Relaxed structures: IrSn

In IrSn, one Ir atom in 18 was replaced by Li or Ge. All runs used one cell of 36 atoms, in which the atoms and the lattice relaxed.

Li substituting for Ir in IrSn (P-3m1), 1 in 18, relaxed in r2SCAN:
{"group": "R-3m", "cell": {"a": 11.997, "c": 16.885}, "sites": [["Ir", "3b", 0, 0, 0.5], ["Ir", "6c", 0, 0, 0.1641], ["Ir", "6c", 0, 0, 0.3301], ["Ir", "18f", 0, 0.3278, 0], ["Ir", "18g", 0, 0.3275, 0.5], ["Li", "3a", 0, 0, 0], ["Sn", "18h", 0.107, 0.5535, 0.5764], ["Sn", "18h", 0.1079, 0.5539, 0.9178], ["Sn", "18h", 0.11, 0.2199, 0.5862]]}

Li substituting for Ir in IrSn (P-3m1), 1 in 18, relaxed in PBEsol:
{"group": "R-3m", "cell": {"a": 11.973, "c": 16.755}, "sites": [["Ir", "3b", 0, 0, 0.5], ["Ir", "6c", 0, 0, 0.1646], ["Ir", "6c", 0, 0, 0.3304], ["Ir", "18f", 0, 0.328, 0], ["Ir", "18g", 0, 0.3278, 0.5], ["Li", "3a", 0, 0, 0], ["Sn", "18h", 0.1076, 0.5538, 0.5768], ["Sn", "18h", 0.108, 0.554, 0.9178], ["Sn", "18h", 0.11, 0.22, 0.5859]]}

Li substituting for Ir in IrSn (P-3m1), 1 in 18, relaxed in HSE06:
{"group": "R-3m", "cell": {"a": 11.91, "c": 16.946}, "sites": [["Ir", "3b", 0, 0, 0.5], ["Ir", "6c", 0, 0, 0.1649], ["Ir", "6c", 0, 0, 0.3299], ["Ir", "18f", 0, 0.3267, 0], ["Ir", "18g", 0, 0.3265, 0.5], ["Li", "3a", 0, 0, 0], ["Sn", "18h", 0.107, 0.5535, 0.9183], ["Sn", "18h", 0.1071, 0.5535, 0.5756], ["Sn", "18h", 0.1098, 0.2196, 0.5867]]}

Ge substituting for Ir in IrSn (P-3m1), 1 in 18, relaxed in r2SCAN:
{"group": "R-3m", "cell": {"a": 12.147, "c": 16.587}, "sites": [["Ge", "3a", 0, 0, 0], ["Ir", "3b", 0, 0, 0.5], ["Ir", "6c", 0, 0, 0.1462], ["Ir", "6c", 0, 0, 0.3264], ["Ir", "18f", 0, 0.3396, 0], ["Ir", "18g", 0, 0.3269, 0.5], ["Sn", "18h", 0.0901, 0.5451, 0.5821], ["Sn", "18h", 0.109, 0.2179, 0.5865], ["Sn", "18h", 0.1091, 0.2182, 0.2441]]}

Ge substituting for Ir in IrSn (P-3m1), 1 in 18, relaxed in PBEsol:
{"group": "R-3m", "cell": {"a": 12.122, "c": 16.472}, "sites": [["Ge", "3a", 0, 0, 0], ["Ir", "3b", 0, 0, 0.5], ["Ir", "6c", 0, 0, 0.1471], ["Ir", "6c", 0, 0, 0.3264], ["Ir", "18f", 0, 0.3394, 0], ["Ir", "18g", 0, 0.3267, 0.5], ["Sn", "18h", 0.0907, 0.5454, 0.5819], ["Sn", "18h", 0.1089, 0.2178, 0.5865], ["Sn", "18h", 0.1092, 0.2184, 0.2443]]}

Ge substituting for Ir in IrSn (P-3m1), 1 in 18, relaxed in HISS:
{"group": "R-3m", "cell": {"a": 11.993, "c": 16.617}, "sites": [["Ge", "3a", 0, 0, 0], ["Ir", "3b", 0, 0, 0.5], ["Ir", "6c", 0, 0, 0.1443], ["Ir", "6c", 0, 0, 0.326], ["Ir", "18f", 0, 0.3428, 0], ["Ir", "18g", 0, 0.326, 0.5], ["Sn", "18h", 0.0871, 0.5436, 0.583], ["Sn", "18h", 0.1082, 0.2164, 0.242], ["Sn", "18h", 0.1088, 0.2176, 0.5872]]}

Ge substituting for Ir in IrSn (P-3m1), 1 in 18, relaxed in HSE06:
{"group": "R-3m", "cell": {"a": 12.057, "c": 16.644}, "sites": [["Ge", "3a", 0, 0, 0], ["Ir", "3b", 0, 0, 0.5], ["Ir", "6c", 0, 0, 0.1449], ["Ir", "6c", 0, 0, 0.3264], ["Ir", "18f", 0, 0.3429, 0], ["Ir", "18g", 0, 0.3263, 0.5], ["Sn", "18h", 0.0876, 0.5438, 0.5832], ["Sn", "18h", 0.1082, 0.2164, 0.2422], ["Sn", "18h", 0.1089, 0.2178, 0.5869]]}
